Relaxed structures: Co2NiSi6

Films of Co2NiSi6 with (11-20) faces were cut to different thicknesses. Each has the bulk's composition, and bare surfaces. Indices refer to the conventional cell of the ordered crystal (P-3m1). On the cubic axes of the simpler crystal in which Co and Ni aren't told apart, (11-20) is of the type {110}. The in-plane lattice was held at the bulk's, and all atoms relaxed.

The (11-20) surface of Co2NiSi6 (P-3m1), 3.8 Å film, relaxed in LDA (VASP):
18
Lattice="9.1436 0 0 0 6.503 0 0 0 14.8771" pbc="T T F"
Ni 0 3.252 6.415
Co 3.036 1.095 6.455
Co 6.108 5.408 6.455
Si 0.738 1.027 6.563
Si 5.337 1.097 6.575
Si 6.802 3.218 6.575
Si 2.342 3.285 6.575
Si 3.806 5.406 6.575
Si 8.406 5.476 6.563
Si 2.342 0.033 8.302
Si 3.806 2.154 8.302
Si 8.406 2.225 8.314
Si 0.738 4.278 8.314
Si 5.337 4.349 8.302
Si 6.802 6.47 8.302
Co 6.108 2.157 8.422
Co 3.036 4.346 8.422
Ni 0 0 8.462

The (11-20) surface of Co2NiSi6 (P-3m1), 5.6 Å film, relaxed in LDA (VASP):
27
Lattice="9.1436 0 0 0 6.503 0 0 0 16.7541" pbc="T T F"
Si 0.753 1.04 6.462
Co 3.045 1.087 6.526
Si 5.322 1.08 6.545
Si 2.322 3.24 6.527
Ni 0 3.252 6.526
Si 6.821 3.263 6.527
Si 3.822 5.423 6.545
Co 6.099 5.416 6.526
Si 8.391 5.463 6.462
Ni 0 0 8.377
Si 2.316 0.03 8.377
Si 3.815 2.163 8.377
Co 6.124 2.169 8.377
Si 8.389 2.153 8.377
Co 3.019 4.334 8.377
Si 5.328 4.34 8.377
Si 0.754 4.35 8.377
Si 6.827 6.473 8.377
Co 3.045 1.087 10.228
Si 5.322 1.08 10.21
Si 2.322 3.24 10.227
Ni 0 3.252 10.228
Si 6.821 3.263 10.227
Si 3.822 5.423 10.21
Co 6.099 5.416 10.228
Si 0.753 1.04 10.292
Si 8.391 5.463 10.292

The (11-20) surface of Co2NiSi6 (P-3m1), 7.5 Å film, relaxed in LDA (VASP):
36
Lattice="9.1436 0 0 0 6.503 0 0 0 18.6312" pbc="T T F"
Si 0.73 1.006 6.486
Co 3.039 1.095 6.497
Si 5.336 1.104 6.519
Si 6.783 3.209 6.497
Ni 0 3.252 6.451
Si 2.361 3.294 6.497
Si 3.808 5.399 6.519
Co 6.104 5.408 6.497
Si 8.414 5.497 6.486
Si 2.334 0.023 8.334
Si 3.811 2.173 8.348
Si 8.369 2.162 8.294
Si 0.775 4.341 8.294
Si 5.333 4.33 8.348
Si 6.81 6.48 8.334
Co 6.113 2.157 8.424
Co 3.031 4.346 8.424
Ni 0 0 8.484
Ni 0 3.252 10.148
Co 3.031 1.094 10.207
Co 6.113 5.409 10.207
Si 0.775 1.089 10.337
Si 5.333 1.078 10.284
Si 6.81 3.229 10.297
Si 2.334 3.274 10.297
Si 3.811 5.425 10.284
Si 8.369 5.414 10.337
Si 2.361 0.042 12.134
Si 3.808 2.147 12.112
Co 6.104 2.157 12.134
Si 8.414 2.246 12.145
Si 0.73 4.257 12.145
Co 3.039 4.346 12.134
Si 5.336 4.356 12.112
Si 6.783 6.461 12.134
Ni 0 0 12.18
